Relaxed structures: NbPt2Pd6

Films of NbPt2Pd6 were cut with (001) or (100) faces. Each has the bulk's composition, and bare surfaces. Indices refer to the conventional cell of the ordered crystal (C2/m). The in-plane lattice was held at the bulk's, and all atoms relaxed.

NbPt2Pd6 (C2/m), relaxed in r2SCAN+SOC:
{"group": "C2/m", "cell": {"a": 11.756, "b": 3.911, "c": 6.241, "beta": 108.08}, "sites": [["Nb", "2a", 0, 0, 0], ["Pd", "4i", 0.1111, 0, 0.6711], ["Pd", "4i", 0.1639, 0.5, 0.0024], ["Pd", "4i", 0.2215, 0, 0.3311], ["Pt", "4i", 0.0533, 0.5, 0.3269]]}

The (001) surface of NbPt2Pd6 (C2/m), 11.8 Å film, relaxed in r2SCAN+SOC:
18
Lattice="6.1949 0.0063 0 -1.2384 3.7098 0 0 0 22.7922" pbc="T T F"
Pd 1.269 2.485 6.508
Pd 4.932 3.708 6.508
Pt 3.723 1.243 6.553
Pd 1.868 0.624 8.428
Pd 5.564 1.857 8.445
Nb 3.096 3.095 8.39
Pd 0.009 0.003 10.403
Pt 3.725 1.243 10.366
Pd 1.272 2.486 10.385
Pt 1.897 0.633 12.426
Pd -0.581 1.868 12.389
Pd 3.112 3.1 12.407
Pd 0.058 0.02 14.347
Pd 3.754 1.253 14.365
Nb 1.287 2.491 14.402
Pt 1.9 0.634 16.24
Pd -0.548 1.879 16.284
Pd 3.115 3.101 16.284

The (100) surface of NbPt2Pd6 (C2/m), 11.1 Å film, relaxed in r2SCAN:
18
Lattice="3.9112 0 0 0 6.2425 0 0 0 23.4509" pbc="T T F"
Pd 1.956 3.127 6.604
Pd 0 4.945 7.101
Pd 1.956 0.581 7.702
Pt 0 2.475 8.33
Nb 1.956 4.407 8.908
Pt 0 6.229 9.533
Pd 1.956 1.958 10.17
Pd 0 3.826 10.755
Pd 1.956 5.676 11.413
Pd 0 1.337 12.037
Pd 1.956 3.187 12.696
Pd 0 5.055 13.281
Pt 1.956 0.784 13.918
Nb 0 2.606 14.543
Pt 1.956 4.538 15.12
Pd 0 0.19 15.749
Pd 1.956 2.068 16.35
Pd 0 3.886 16.847

The (100) surface of NbPt2Pd6 (C2/m), 11.1 Å film, relaxed in PBEsol:
18
Lattice="3.8898 0 0 0 6.1971 0 0 0 23.4509" pbc="T T F"
Pd 1.945 3.115 6.644
Pd 0 4.919 7.146
Pd 1.945 0.592 7.741
Pt 0 2.457 8.357
Nb 1.945 4.377 8.932
Pt 0 0 9.556
Pd 1.945 1.944 10.188
Pd 0 3.798 10.764
Pd 1.945 5.635 11.414
Pd 0 1.327 12.037
Pd 1.945 3.164 12.687
Pd 0 5.018 13.263
Pt 1.945 0.765 13.895
Nb 0 2.585 14.518
Pt 1.945 4.505 15.094
Pd 0 0.173 15.71
Pd 1.945 2.044 16.305
Pd 0 3.847 16.807

The (100) surface of NbPt2Pd6 (C2/m), 11.1 Å film, relaxed in r2SCAN+SOC:
18
Lattice="3.911 0 0 0 6.2407 0 0 0 23.4509" pbc="T T F"
Pd 1.955 3.128 6.605
Pd 0 4.947 7.104
Pd 1.955 0.587 7.705
Pt 0 2.475 8.332
Nb 1.955 4.407 8.909
Pt 0 6.234 9.532
Pd 1.955 1.958 10.171
Pd 0 3.827 10.754
Pd 1.955 5.677 11.412
Pd 0 1.334 12.039
Pd 1.955 3.184 12.697
Pd 0 5.053 13.28
Pt 1.955 0.777 13.919
Nb 0 2.604 14.542
Pt 1.955 4.536 15.118
Pd 0 0.183 15.746
Pd 1.955 2.064 16.347
Pd 0 3.883 16.846
